Relaxed structures: Li

In pure Li, a fraction x of the Li atoms was replaced by Ag. Every composition used one cell of 4 atoms, and the atoms and the lattice relaxed.

Li (Fm-3m), relaxed in r2SCAN+D4 (VASP):
{"group": "Fm-3m", "cell": {"a": 4.374}, "sites": [["Li", "4a", 0, 0, 0]]}

Li3Ag (Pm-3m), relaxed in PBE (GPAW):
{"group": "Pm-3m", "cell": {"a": 4.083}, "sites": [["Ag", "1a", 0, 0, 0], ["Li", "3c", 0, 0.5, 0.5]]}

Li3Ag (Pm-3m), relaxed in r2SCAN+D4 (VASP):
{"group": "Pm-3m", "cell": {"a": 4.05}, "sites": [["Ag", "1a", 0, 0, 0], ["Li", "3c", 0, 0.5, 0.5]]}

LiAg (P4/mmm), relaxed in r2SCAN+D4 (VASP):
{"group": "P4/mmm", "cell": {"a": 3.123, "c": 3.132}, "sites": [["Ag", "1a", 0, 0, 0], ["Li", "1d", 0.5, 0.5, 0.5]]}

LiAg3 (Pm-3m), relaxed in PBE (GPAW):
{"group": "Pm-3m", "cell": {"a": 4.085}, "sites": [["Ag", "3d", 0, 0, 0.5], ["Li", "1b", 0.5, 0.5, 0.5]]}

LiAg3 (Pm-3m), relaxed in r2SCAN+D4 (VASP):
{"group": "Pm-3m", "cell": {"a": 4.025}, "sites": [["Ag", "3d", 0, 0, 0.5], ["Li", "1b", 0.5, 0.5, 0.5]]}
